Relaxed structures: YAg

In YAg, every Ag atom was replaced by Al, Cd or In. Each began in the structure of YAg, and the atoms and the lattice relaxed within its symmetry.

YAg (Pm-3m), relaxed in BLYP (VASP):
{"group": "Pm-3m", "cell": {"a": 3.697}, "sites": [["Ag", "1b", 0.5, 0.5, 0.5], ["Y", "1a", 0, 0, 0]]}

YAg (Pm-3m), relaxed in mBEEF (VASP):
{"group": "Pm-3m", "cell": {"a": 3.635}, "sites": [["Ag", "1b", 0.5, 0.5, 0.5], ["Y", "1a", 0, 0, 0]]}

YAg (Pm-3m), relaxed in r2SCAN+D3(BJ) (our DFT code):
{"group": "Pm-3m", "cell": {"a": 3.6}, "sites": [["Ag", "1b", 0.5, 0.5, 0.5], ["Y", "1a", 0, 0, 0]]}

YAg (Pm-3m), relaxed in HSE06 (our DFT code):
{"group": "Pm-3m", "cell": {"a": 3.646}, "sites": [["Ag", "1b", 0.5, 0.5, 0.5], ["Y", "1a", 0, 0, 0]]}

YAg (Pm-3m), relaxed in vdW-DF2 (SIESTA):
{"group": "Pm-3m", "cell": {"a": 3.706}, "sites": [["Ag", "1b", 0.5, 0.5, 0.5], ["Y", "1a", 0, 0, 0]]}

YAl (Pm-3m), relaxed in BLYP (VASP):
{"group": "Pm-3m", "cell": {"a": 3.652}, "sites": [["Al", "1b", 0.5, 0.5, 0.5], ["Y", "1a", 0, 0, 0]]}

YAl (Pm-3m), relaxed in r2SCAN+D3(BJ) (our DFT code):
{"group": "Pm-3m", "cell": {"a": 3.583}, "sites": [["Al", "1b", 0.5, 0.5, 0.5], ["Y", "1a", 0, 0, 0]]}

YAl (Pm-3m), relaxed in vdW-DF2 (SIESTA):
{"group": "Pm-3m", "cell": {"a": 3.664}, "sites": [["Al", "1b", 0.5, 0.5, 0.5], ["Y", "1a", 0, 0, 0]]}

YCd (Pm-3m), relaxed in BLYP (VASP):
{"group": "Pm-3m", "cell": {"a": 3.803}, "sites": [["Cd", "1b", 0.5, 0.5, 0.5], ["Y", "1a", 0, 0, 0]]}

YCd (Pm-3m), relaxed in r2SCAN+D3(BJ) (our DFT code):
{"group": "Pm-3m", "cell": {"a": 3.713}, "sites": [["Cd", "1b", 0.5, 0.5, 0.5], ["Y", "1a", 0, 0, 0]]}

YCd (Pm-3m), relaxed in HSE06 (our DFT code):
{"group": "Pm-3m", "cell": {"a": 3.75}, "sites": [["Cd", "1b", 0.5, 0.5, 0.5], ["Y", "1a", 0, 0, 0]]}

YCd (Pm-3m), relaxed in vdW-DF2 (SIESTA):
{"group": "Pm-3m", "cell": {"a": 3.802}, "sites": [["Cd", "1b", 0.5, 0.5, 0.5], ["Y", "1a", 0, 0, 0]]}

YIn (Pm-3m), relaxed in BLYP (VASP):
{"group": "Pm-3m", "cell": {"a": 3.827}, "sites": [["In", "1b", 0.5, 0.5, 0.5], ["Y", "1a", 0, 0, 0]]}

YIn (Pm-3m), relaxed in mBEEF (VASP):
{"group": "Pm-3m", "cell": {"a": 3.764}, "sites": [["In", "1b", 0.5, 0.5, 0.5], ["Y", "1a", 0, 0, 0]]}

YIn (Pm-3m), relaxed in r2SCAN+D3(BJ) (our DFT code):
{"group": "Pm-3m", "cell": {"a": 3.733}, "sites": [["In", "1b", 0.5, 0.5, 0.5], ["Y", "1a", 0, 0, 0]]}

YIn (Pm-3m), relaxed in HSE06 (our DFT code):
{"group": "Pm-3m", "cell": {"a": 3.757}, "sites": [["In", "1b", 0.5, 0.5, 0.5], ["Y", "1a", 0, 0, 0]]}

YIn (Pm-3m), relaxed in vdW-DF2 (SIESTA):
{"group": "Pm-3m", "cell": {"a": 3.857}, "sites": [["In", "1b", 0.5, 0.5, 0.5], ["Y", "1a", 0, 0, 0]]}

YIn (Pm-3m), held on the lattice of YAg, relaxed in r2SCAN (our DFT code):
{"group": "Pm-3m", "cell": {"a": 3.625}, "sites": [["In", "1b", 0.5, 0.5, 0.5], ["Y", "1a", 0, 0, 0]]}

YIn (Pm-3m), held on the lattice of YAg, relaxed in PBEsol (our DFT code):
{"group": "Pm-3m", "cell": {"a": 3.583}, "sites": [["In", "1b", 0.5, 0.5, 0.5], ["Y", "1a", 0, 0, 0]]}

YIn (Pm-3m), held on the lattice of YAg, relaxed in BLYP (VASP):
{"group": "Pm-3m", "cell": {"a": 3.697}, "sites": [["In", "1b", 0.5, 0.5, 0.5], ["Y", "1a", 0, 0, 0]]}

YIn (Pm-3m), held on the lattice of YAg, relaxed in r2SCAN+D3(BJ) (our DFT code):
{"group": "Pm-3m", "cell": {"a": 3.6}, "sites": [["In", "1b", 0.5, 0.5, 0.5], ["Y", "1a", 0, 0, 0]]}

YIn (Pm-3m), held on the lattice of YAg, relaxed in HSE06 (our DFT code):
{"group": "Pm-3m", "cell": {"a": 3.646}, "sites": [["In", "1b", 0.5, 0.5, 0.5], ["Y", "1a", 0, 0, 0]]}

YIn (Pm-3m), held on the lattice of YAg, relaxed in vdW-DF2 (SIESTA):
{"group": "Pm-3m", "cell": {"a": 3.706}, "sites": [["In", "1b", 0.5, 0.5, 0.5], ["Y", "1a", 0, 0, 0]]}
